Trigonal KNaNb2O6 from first principles

KNaNb2O6 was built from LiNbO3 (R3c) by replacing 50% of the Li by Na in an ordered pattern, then replacing Li by K.

How was it computed?
VASP relaxed the cell in PBE, with PBE PAW potentials (O, Na_pv, K_sv, Nb_sv), a 520 eV cutoff, Gaussian smearing of 0.02 eV. That geometry also served for the hybrid HSE06@PBE (GPAW). A copy was also relaxed with the machine-learned potential SevenNet-0.

Computing times, on virtual CPUs of a shared server
Method | k-points | One run
PBE (VASP) | 6×6×6 | not given
r2SCAN (Quantum ESPRESSO) | 6×6×6 | 8.5 min on 8 CPUs
HSE06@PBE (GPAW) | 3×3×3 | not given
SevenNet-0 | n/a | under 1 s on 1 CPU
One run is the wall time to compute the 10-atom cell from scratch, at fixed geometry with those k-points, plus any analysis of its bands, orbitals and charges, which differs between methods.

Where are the atoms?
The crystal is trigonal (R3m). Its primitive cell in fractional coordinates:
a, b, c = 5.71, 5.71, 5.71 Å; α, β, γ = 59.67°, 59.67°, 59.67°
Na 0.738 0.738 0.738
K 0.2524 0.2524 0.2524
O 0.2644 0.7623 0.7623
O 0.7623 0.7623 0.2644
O 0.7623 0.2644 0.7623
O 0.2621 0.2621 0.7599
O 0.7599 0.2621 0.2621
O 0.2621 0.7599 0.2621
Nb 0.9966 0.9966 0.9966
Nb 0.4963 0.4963 0.4963

What does the calculation predict?
Method | Band gap (eV) | Formation energy (eV/atom) | Volume per atom (Å³) | Harmonic-mean electron mass (m_e)
PBE | 2.42 | −2.545 | 13.06 | 0.849
HSE06@PBE | 4.23 | n/a | n/a | n/a
SevenNet-0 | n/a | −2.454 | 13.37 | n/a

In PBE the gap is direct; the valence edge is mainly O p; the conduction edge is mainly Nb d.

What has been measured?
A sample of this composition has been made, with a cell that fits Amm2 (Dwivedi et al., 2018).

What is known of its stability?
At 0 K, SevenNet-0 finds it unstable against strain.